Nb3PdS6 (R-3)

The starting structure is a calculated one from the Alexandria database (agm002237612).

How was it computed?
The geometry is from r2SCAN (our DFT code, 500 eV cutoff) under symmetry constraints. Single-point runs followed with the hybrid HSE06 (our DFT code). Values from PBEsol (our DFT code) follow a separate relaxation.

Computing times, on virtual CPUs of a shared AMD EPYC server
Method | k-points | One run
r2SCAN (our DFT code) | 6×6×6 | 55 s on 1 CPU
r2SCAN (VASP) | 6×6×6 | not given
PBEsol (our DFT code) | 6×6×6 | 33 s on 1 CPU
r2SCAN+D3(BJ) (our DFT code) | 6×6×6 | 37 s on 1 CPU
HSE06 (our DFT code) | 6×6×6 | 48 s on 6 CPUs
HSE12s (our DFT code) | 6×6×6 | 51 s on 6 CPUs
One run is the wall time to compute the 10-atom cell from scratch, at fixed geometry with those k-points, plus any analysis of its bands, orbitals and charges, which differs between methods.

The formation energy's elemental references include the S8 molecule. HSE06 tends to make a metal's bands too wide and its moments too large, so a GGA is often nearer to measurement. The density of states is a broadened average over interpolated bands, and can be 20% or more from the value at the Fermi level itself.

Where are the atoms?
The crystal is trigonal (R-3). Its primitive cell in POSCAR format:
Nb3PdS6
1.0
2.9588 1.7083 6.1101
-2.9588 1.7083 6.1101
0 -3.4166 6.1101
S Nb Pd
6 3 1
Direct
0.2553 0.5784 0.9154
0.7447 0.4216 0.0846
0.5784 0.9154 0.2553
0.4216 0.0846 0.7447
0.9154 0.2553 0.5784
0.0846 0.7447 0.4216
0.5 0.5 0.5
0.8313 0.8313 0.8313
0.1687 0.1687 0.1687
0 0 0

What is known of its stability?
At 0 K, PBEsol finds no imaginary vibration at the zone centre, though the machine-learned potential PET-OMAD-S finds it unstable, with imaginary vibration at the zone centre (down to 48i cm⁻¹).

What does the calculation predict?
Formation energy (eV/atom): r2SCAN gives −1.078, PBEsol gives −1.014
Volume per atom (Å³): r2SCAN gives 18.53, PBEsol gives 17.63
Bulk modulus (GPa): PBEsol gives 84
Density of states at E_F (states/eV per atom): r2SCAN gives 0.71, HSE06 gives 0.60, PBEsol gives 0.69
Shear modulus (GPa): PBEsol gives 38
Debye temperature from elasticity (K): PBEsol gives 338

It has no band gap in r2SCAN. It has none in HSE06 or HSE12s either.